Relaxed structures: MgScPt4Si2

In MgScPt4Si2, one Pt atom in 12 (site 2 of 2) was replaced by Cu, Pd or Au. All runs used one cell of 24 atoms, in which the atoms and the lattice relaxed.

MgScPt4Si2 (Amm2), relaxed in HSE06:
{"group": "Amm2", "cell": {"a": 7.029, "b": 3.483, "c": 10.193}, "sites": [["Mg", "2b", 0.5, 0, 0.9229], ["Pt", "4c", 0.2029, 0, 0.3185], ["Pt", "4c", 0.2973, 0, 0.5938], ["Sc", "2a", 0, 0, 0.9972], ["Si", "2a", 0, 0, 0.7184], ["Si", "2b", 0.5, 0, 0.1959]]}

Cu substituting for Pt (site 2 of 2) in MgScPt4Si2 (Amm2), 1 in 12, relaxed in r2SCAN:
24
Lattice="-6.9951 0 0.0018 -0.0013 5.3551 4.9946 0.0013 5.3551 -4.9946" pbc="T T T"
Mg -3.486 5.355 -4.185
Pt -1.404 3.544 -3.185
Pt -1.404 7.167 -3.185
Pt -5.568 3.641 -3.105
Pt -5.568 7.07 -3.105
Si -0.049 5.355 -2.2
Si -3.48 3.553 -1.928
Si -3.48 7.157 -1.928
Pt -2.191 5.355 -0.951
Pt -4.916 1.785 -0.923
Pt -2.075 1.766 -0.942
Cu -4.919 5.355 -0.934
Pt -4.916 8.926 -0.923
Pt -2.075 8.944 -0.942
Sc -0.001 3.558 -0.025
Sc -0.001 7.152 -0.025
Mg -3.495 3.553 0.816
Mg -3.495 7.157 0.816
Pt -5.557 5.355 1.749
Pt -1.409 5.355 1.794
Si -6.975 3.58 2.776
Si -6.975 7.13 2.776
Si -3.501 5.355 3.034
Sc -0.003 5.355 4.987

Cu substituting for Pt (site 2 of 2) in MgScPt4Si2 (Amm2), 1 in 12, relaxed in PBEsol:
24
Lattice="-6.9803 0 -0.0001 0.0001 5.3335 4.9568 -0.0001 5.3335 -4.9568" pbc="T T T"
Mg -3.476 5.333 -4.135
Pt -1.401 3.532 -3.164
Pt -1.401 7.135 -3.164
Pt -5.558 3.618 -3.093
Pt -5.558 7.049 -3.093
Si -0.041 5.333 -2.185
Si -3.477 3.541 -1.907
Si -3.477 7.126 -1.907
Pt -4.906 1.773 -0.915
Pt -2.071 1.76 -0.933
Cu -4.907 5.333 -0.926
Pt -2.176 5.333 -0.939
Pt -4.906 8.894 -0.915
Pt -2.071 8.907 -0.933
Sc -0.001 3.544 -0.04
Sc -0.001 7.123 -0.04
Mg -3.491 3.54 0.824
Mg -3.491 7.127 0.824
Pt -5.55 5.333 1.732
Pt -1.407 5.333 1.775
Si -6.96 3.567 2.747
Si -6.96 7.1 2.747
Si -3.493 5.333 3.019
Sc -0.004 5.333 4.937

Cu substituting for Pt (site 2 of 2) in MgScPt4Si2 (Amm2), 1 in 12, relaxed in HSE06:
24
Lattice="-7.0182 0 0.0048 -0.0035 5.2661 5.0404 0.0035 5.2661 -5.0404" pbc="T T T"
Sc 0.002 5.266 -5.02
Mg -3.492 5.266 -4.241
Pt -1.409 3.476 -3.217
Pt -1.409 7.056 -3.217
Pt -5.589 3.578 -3.125
Pt -5.589 6.954 -3.125
Si -0.058 5.266 -2.211
Si -3.487 3.486 -1.964
Si -3.487 7.046 -1.964
Pt -2.077 1.731 -0.954
Pt -2.188 5.266 -0.971
Pt -2.077 8.801 -0.954
Pt -4.931 1.748 -0.932
Cu -4.935 5.266 -0.921
Pt -4.931 8.784 -0.932
Sc -0.003 3.497 -0.001
Sc -0.003 7.035 -0.001
Mg -3.506 3.492 0.796
Mg -3.506 7.04 0.796
Pt -5.584 5.266 1.785
Pt -1.419 5.266 1.805
Si -6.999 3.523 2.825
Si -6.999 7.01 2.825
Si -3.511 5.266 3.043

Pd substituting for Pt (site 2 of 2) in MgScPt4Si2 (Amm2), 1 in 12, relaxed in r2SCAN:
24
Lattice="-7.0181 0 0.0063 -0.0045 5.2981 5.0619 0.0045 5.2981 -5.0619" pbc="T T T"
Sc -7 5.298 -5.051
Mg -3.511 5.298 -4.262
Pt -1.418 3.52 -3.237
Pt -5.586 3.551 -3.204
Pt -5.586 7.045 -3.204
Pt -1.418 7.076 -3.237
Si -0.014 5.298 -2.24
Si -3.491 3.526 -1.972
Si -3.491 7.07 -1.972
Pt -2.103 5.298 -0.954
Pt -4.931 1.794 -0.929
Pt -2.082 1.753 -0.945
Pd -4.928 5.298 -0.95
Pt -4.931 8.802 -0.929
Pt -2.082 8.843 -0.945
Sc -0.006 3.531 0.011
Sc -0.006 7.065 0.011
Mg -3.507 3.538 0.802
Mg -3.507 7.058 0.802
Pt -1.434 5.298 1.832
Pt -5.607 5.298 1.853
Si -7.016 3.527 2.842
Si -7.016 7.069 2.842
Si -3.526 5.298 3.096

Pd substituting for Pt (site 2 of 2) in MgScPt4Si2 (Amm2), 1 in 12, relaxed in PBEsol:
24
Lattice="-7.0054 0 0.0057 -0.0041 5.2752 5.0224 0.0041 5.2752 -5.0224" pbc="T T T"
Mg -3.504 5.275 -4.211
Pt -5.578 3.532 -3.186
Pt -1.415 3.509 -3.215
Pt -5.578 7.018 -3.186
Pt -1.415 7.042 -3.215
Si -0.008 5.275 -2.225
Si -3.488 3.513 -1.95
Si -3.488 7.037 -1.95
Pt -2.078 1.747 -0.934
Pt -4.923 1.782 -0.92
Pd -4.917 5.275 -0.941
Pt -2.094 5.275 -0.94
Pt -4.923 8.769 -0.92
Pt -2.078 8.803 -0.934
Sc -0.006 3.515 -0.004
Sc -0.006 7.035 -0.004
Mg -3.503 3.523 0.813
Mg -3.503 7.028 0.813
Pt -5.597 5.275 1.829
Pt -1.43 5.275 1.814
Si -7.004 3.513 2.812
Si -7.004 7.037 2.812
Si -3.518 5.275 3.078
Sc -6.998 5.275 5.019

Pd substituting for Pt (site 2 of 2) in MgScPt4Si2 (Amm2), 1 in 12, relaxed in HSE06:
24
Lattice="-7.0373 0 0.0067 -0.0048 5.2096 5.1036 0.0048 5.2096 -5.1036" pbc="T T T"
Sc -7.022 5.21 -5.068
Mg -3.52 5.21 -4.318
Pt -1.422 3.464 -3.263
Pt -1.422 6.956 -3.263
Pt -5.604 3.487 -3.23
Pt -5.604 6.932 -3.23
Si -0.007 5.21 -2.24
Si -3.503 3.47 -2.005
Si -3.503 6.949 -2.005
Pt -2.088 1.728 -0.958
Pd -4.937 5.21 -0.957
Pt -2.101 5.21 -0.969
Pt -2.088 8.692 -0.958
Pt -4.944 1.762 -0.94
Pt -4.944 8.657 -0.94
Sc -0.005 3.473 0.035
Sc -0.005 6.947 0.035
Mg -3.516 3.48 0.787
Mg -3.516 6.94 0.787
Pt -1.439 5.21 1.848
Pt -5.626 5.21 1.877
Si -7.037 3.468 2.886
Si -7.037 6.951 2.886
Si -3.534 5.21 3.106

Au substituting for Pt (site 2 of 2) in MgScPt4Si2 (Amm2), 1 in 12, relaxed in r2SCAN:
24
Lattice="-7.0202 0 0.0141 -0.0102 5.366 5.0377 0.0102 5.366 -5.0377" pbc="T T T"
Mg -3.493 5.366 -4.22
Pt -1.396 3.549 -3.214
Pt -5.573 3.594 -3.173
Pt -5.573 7.138 -3.173
Pt -1.396 7.183 -3.214
Si -0.052 5.366 -2.265
Si -3.465 3.524 -1.972
Si -3.465 7.208 -1.972
Pt -2.139 5.366 -0.979
Pt -2.069 1.744 -0.946
Pt -4.922 1.811 -0.919
Pt -4.922 8.921 -0.919
Pt -2.069 8.988 -0.946
Au -4.972 5.366 -0.842
Sc -0.044 3.559 -0.002
Sc -0.044 7.173 -0.002
Mg -3.482 3.553 0.807
Mg -3.482 7.179 0.807
Pt -1.464 5.366 1.798
Pt -5.64 5.366 1.896
Si -7.015 3.579 2.828
Si -7.015 7.153 2.828
Si -3.535 5.366 3.085
Sc -6.994 5.366 5.037

Au substituting for Pt (site 2 of 2) in MgScPt4Si2 (Amm2), 1 in 12, relaxed in PBEsol:
24
Lattice="-7.0064 0 0.0123 -0.0089 5.3459 4.9961 0.0089 5.3459 -4.9961" pbc="T T T"
Mg -3.488 5.346 -4.166
Pt -1.396 3.539 -3.193
Pt -5.568 3.577 -3.153
Pt -5.568 7.115 -3.153
Pt -1.396 7.153 -3.193
Si -0.046 5.346 -2.251
Si -3.462 3.514 -1.946
Si -3.462 7.178 -1.946
Pt -2.126 5.346 -0.965
Pt -2.067 1.741 -0.935
Pt -4.916 1.8 -0.91
Pt -4.916 8.892 -0.91
Pt -2.067 8.951 -0.935
Au -4.953 5.346 -0.846
Sc -0.042 3.546 -0.019
Sc -0.042 7.146 -0.019
Mg -3.479 3.544 0.82
Mg -3.479 7.148 0.82
Pt -1.451 5.346 1.783
Pt -5.622 5.346 1.868
Si -7.003 3.566 2.795
Si -7.003 7.126 2.795
Si -3.525 5.346 3.068
Sc -6.984 5.346 4.978

Au substituting for Pt (site 2 of 2) in MgScPt4Si2 (Amm2), 1 in 12, relaxed in HSE06:
24
Lattice="-7.0371 0 0.0132 -0.0094 5.2886 5.0694 0.0094 5.2886 -5.0694" pbc="T T T"
Sc -6.997 5.289 -5.046
Mg -3.503 5.289 -4.264
Pt -5.593 3.543 -3.184
Pt -1.402 3.496 -3.233
Pt -5.593 7.035 -3.184
Pt -1.402 7.081 -3.233
Si -0.056 5.289 -2.263
Si -3.475 3.469 -1.998
Si -3.475 7.109 -1.998
Pt -2.074 1.717 -0.957
Pt -2.14 5.289 -0.991
Pt -2.074 8.86 -0.957
Pt -4.937 1.776 -0.93
Au -4.977 5.289 -0.853
Pt -4.937 8.801 -0.93
Sc -0.042 3.507 0.018
Sc -0.042 7.07 0.018
Mg -3.487 3.497 0.793
Mg -3.487 7.08 0.793
Pt -1.461 5.289 1.811
Pt -5.649 5.289 1.898
Si -7.032 3.531 2.861
Si -7.032 7.046 2.861
Si -3.541 5.289 3.084
